Computed properties of NbRhCo3Ni (R3m)

NbRhCo3Ni was modelled from NbRhNi4 (F-43m) by replacing 75% of the Ni by Co in an ordered pattern.

Method
We optimised the atoms and lattice with plane-wave r2SCAN, keeping the symmetry. For comparison we relaxed it with PBEsol and the machine-learned potential PET-OMat-S.

Computing times, on virtual CPUs of a shared AMD EPYC server
Method | k-points | One run
r2SCAN | 11×11×11 | 3.3 min on 1 CPU
PBEsol | 11×11×11 | 2.3 min on 1 CPU
PET-OMat-S | n/a | under 1 s on 1 CPU
PBEsol+DMFT (w2dynamics) | 10×10×10 | not given
One run is the wall time to compute the 6-atom cell from scratch, at fixed geometry with those k-points, plus any analysis of its bands, orbitals and charges, which differs between methods. DMFT's k-points and times are for primitive cells, which can have fewer atoms, and one run covers its bands and all the iterations of its loop.

r2SCAN tends to overstate a metal's moments. The density of states is a broadened average over interpolated bands, and can be 20% or more from the value at the Fermi level itself. The spins were started parallel, and another order may lie lower.

Structure
The crystal is trigonal (R3m). Its primitive cell in extended XYZ format, in Å:
6
Lattice="0.0919 3.3753 3.3753 3.3753 0.0919 3.3753 3.3753 3.3753 0.0919" pbc="T T T"
Co 4.251 2.612 4.251
Co 4.251 4.251 2.612
Co 2.612 4.251 4.251
Ni 2.578 2.578 2.578
Nb 6.84 6.84 6.84
Rh 5.126 5.126 5.126

Stability
At 0 K, r2SCAN finds no imaginary vibration at the zone centre. Its r2SCAN energy of mixing from NbRhNi4 and NbRhCo4 in the F-43m structure is +7 meV/atom.

Properties
Formation energy (eV/atom): r2SCAN gives −0.184, PBEsol gives −0.177, PET-OMat-S gives −0.162
Spin moment per atom (μB): r2SCAN gives 0.93, PBEsol gives 0.75
Volume per atom (Å³): r2SCAN gives 12.29, PBEsol gives 11.93, PET-OMat-S gives 12.43
Bulk modulus (GPa): PBEsol gives 239, PET-OMat-S gives 208
Density of states within 0.4 eV of E_F (states/eV per atom): r2SCAN gives 0.86, PBEsol gives 1.32
Shear modulus (GPa): PBEsol gives 107, PET-OMat-S gives 93
Debye temperature from elasticity (K): PBEsol gives 476, PET-OMat-S gives 448

It has no band gap in r2SCAN. Dynamical mean-field theory (PBEsol+DMFT in w2dynamics; U = 7.3 eV and J = 0.88 eV on Co d; U = 3 eV and J = 0.48 eV on Nb d; U = 8.5 eV and J = 0.93 eV on Ni d; U = 4.5 eV and J = 0.67 eV on Rh d) describes the paramagnet at 600 K. Such results depend on U and J. The paramagnet is a Fermi liquid. It has a mass enhancement of 2.0 and no large unscreened d moment.